Relaxed structures: Ru2Ir3Co2

Films of Ru2Ir3Co2 with (100) faces were cut to different thicknesses. Each has the bulk's composition, and bare surfaces. Indices refer to the conventional cell of the ordered crystal (C2/m). The in-plane lattice was held at the bulk's, and all atoms relaxed.

Ru2Ir3Co2 (C2/m), spin-polarized, relaxed in r2SCAN+rVV10:
{"group": "C2/m", "cell": {"a": 8.778, "b": 2.669, "c": 7.849, "beta": 95.12}, "sites": [["Co", "4i", 0.2149, 0, 0.8676], ["Ir", "2b", 0, 0.5, 0], ["Ir", "4i", 0.1432, 0.5, 0.5802], ["Ru", "4i", 0.0737, 0, 0.2839]]}

The (100) surface of Ru2Ir3Co2 (C2/m), 4.3 Å film, spin-polarized, relaxed in r2SCAN:
7
Lattice="2.6769 0 0 0 7.8733 0 0 0 16.7231" pbc="T T F"
Co 1.338 0.913 6.654
Ir 0 2.993 7.185
Ru 1.338 5.269 7.72
Ir 0 7.466 8.362
Ru 1.338 1.789 9.003
Ir 0 4.065 9.538
Co 1.338 6.145 10.069

The (100) surface of Ru2Ir3Co2 (C2/m), 4.3 Å film, spin-polarized, relaxed in PBEsol:
7
Lattice="2.6524 0 0 0 7.8328 0 0 0 16.7231" pbc="T T F"
Co 1.326 0.935 6.696
Ir 0 2.989 7.175
Ru 1.326 5.233 7.72
Ir 0 7.427 8.362
Ru 1.326 1.789 9.003
Ir 0 4.033 9.548
Co 1.326 6.087 10.027

The (100) surface of Ru2Ir3Co2 (C2/m), 4.3 Å film, spin-polarized, relaxed in r2SCAN+rVV10:
7
Lattice="2.6692 0 0 0 7.8484 0 0 0 16.7231" pbc="T T F"
Co 1.335 0.907 6.655
Ir 0 2.981 7.188
Ru 1.335 5.254 7.715
Ir 0 7.442 8.362
Ru 1.335 1.782 9.008
Ir 0 4.054 9.535
Co 1.335 6.129 10.068

The (100) surface of Ru2Ir3Co2 (C2/m), 8.7 Å film, spin-polarized, relaxed in r2SCAN+rVV10:
14
Lattice="2.6692 0 0 0 7.8484 0 0 0 21.0572" pbc="T T F"
Co 1.335 0.937 6.635
Ir 0 3.045 7.137
Ru 1.335 5.249 7.759
Ir 0 7.43 8.31
Ru 1.335 1.765 9.006
Ir 0 4.055 9.59
Co 1.335 6.236 10.253
Co 0 0.393 10.804
Ir 1.335 2.574 11.467
Ru 0 4.864 12.051
Ir 1.335 7.048 12.748
Ru 0 1.38 13.298
Ir 1.335 3.584 13.92
Co 0 5.692 14.423

The (100) surface of Ru2Ir3Co2 (C2/m), 13.0 Å film, spin-polarized, relaxed in r2SCAN:
21
Lattice="2.6769 0 0 0 7.8733 0 0 0 25.3913" pbc="T T F"
Co 1.338 0.938 6.598
Ir 0 3.044 7.108
Ru 1.338 5.246 7.736
Ir 0 7.441 8.267
Ru 1.338 1.752 8.966
Ir 0 4.046 9.567
Co 1.338 6.247 10.193
Co 0 0.384 10.782
Ir 1.338 2.593 11.446
Ru 0 4.876 12.028
Ir 1.338 7.058 12.696
Ru 0 1.367 13.363
Ir 1.338 3.65 13.945
Co 0 5.859 14.609
Co 1.338 7.869 15.198
Ir 0 2.196 15.824
Ru 1.338 4.491 16.425
Ir 0 6.675 17.124
Ru 1.338 0.997 17.655
Ir 0 3.199 18.283
Co 1.338 5.305 18.793

The (100) surface of Ru2Ir3Co2 (C2/m), 13.0 Å film, spin-polarized, relaxed in PBEsol:
21
Lattice="2.6524 0 0 0 7.8328 0 0 0 25.3913" pbc="T T F"
Co 1.326 0.926 6.688
Ir 0 3.015 7.141
Ru 1.326 5.238 7.766
Ir 0 7.404 8.35
Ru 1.326 1.754 9.013
Ir 0 4.038 9.596
Co 1.326 6.194 10.226
Co 0 0.425 10.821
Ir 1.326 2.582 11.454
Ru 0 4.861 12.033
Ir 1.326 7.022 12.696
Ru 0 1.349 13.359
Ir 1.326 3.628 13.937
Co 0 5.785 14.57
Co 1.326 0.016 15.165
Ir 0 2.173 15.796
Ru 1.326 4.456 16.379
Ir 0 6.64 17.041
Ru 1.326 0.973 17.625
Ir 0 3.195 18.251
Co 1.326 5.285 18.704

The (100) surface of Ru2Ir3Co2 (C2/m), 13.0 Å film, spin-polarized, relaxed in r2SCAN+rVV10:
21
Lattice="2.6692 0 0 0 7.8484 0 0 0 25.3913" pbc="T T F"
Co 1.335 0.925 6.613
Ir 0 3.029 7.119
Ru 1.335 5.228 7.743
Ir 0 7.414 8.287
Ru 1.335 1.745 8.977
Ir 0 4.032 9.574
Co 1.335 6.224 10.202
Co 0 0.383 10.789
Ir 1.335 2.584 11.449
Ru 0 4.861 12.029
Ir 1.335 7.036 12.696
Ru 0 1.361 13.363
Ir 1.335 3.639 13.942
Co 0 5.839 14.602
Co 1.335 7.847 15.189
Ir 0 2.19 15.817
Ru 1.335 4.477 16.414
Ir 0 6.657 17.104
Ru 1.335 0.995 17.648
Ir 0 3.194 18.273
Co 1.335 5.298 18.778
